Relaxed structures: Ta2O5

In Ta2O5, every O atom was replaced by S or Se. Each began in the structure of Ta2O5, and the atoms and the lattice relaxed within its symmetry.

Ta2S5 (C2/c), relaxed in r2SCAN (VASP):
{"group": "C2/c", "cell": {"a": 15.178, "b": 6.262, "c": 6.748, "beta": 106.02}, "sites": [["S", "4e", 0, 0.0948, 0.25], ["S", "8f", 0.1009, 0.4087, 0.9715], ["S", "8f", 0.2024, 0.0922, 0.6433], ["Ta", "8f", 0.1412, 0.2894, 0.3401]]}

Ta2S5 (C2/c), relaxed in PBEsol (VASP):
{"group": "C2/c", "cell": {"a": 14.922, "b": 6.106, "c": 6.491, "beta": 104.04}, "sites": [["S", "4e", 0, 0.0824, 0.25], ["S", "8f", 0.102, 0.4139, 0.9626], ["S", "8f", 0.1998, 0.0901, 0.6556], ["Ta", "8f", 0.1437, 0.2705, 0.3214]]}

Ta2Se5 (C2/c), relaxed in r2SCAN (VASP):
{"group": "C2/c", "cell": {"a": 15.77, "b": 6.558, "c": 6.96, "beta": 104.72}, "sites": [["Se", "4e", 0, 0.0909, 0.25], ["Se", "8f", 0.1, 0.4127, 0.9682], ["Se", "8f", 0.2, 0.092, 0.6534], ["Ta", "8f", 0.144, 0.281, 0.3362]]}

Ta2Se5 (C2/c), relaxed in PBEsol (VASP):
{"group": "C2/c", "cell": {"a": 15.491, "b": 6.454, "c": 6.706, "beta": 103.59}, "sites": [["Se", "4e", 0, 0.0824, 0.25], ["Se", "8f", 0.1027, 0.4115, 0.9567], ["Se", "8f", 0.1962, 0.099, 0.6695], ["Ta", "8f", 0.1468, 0.2675, 0.3223]]}
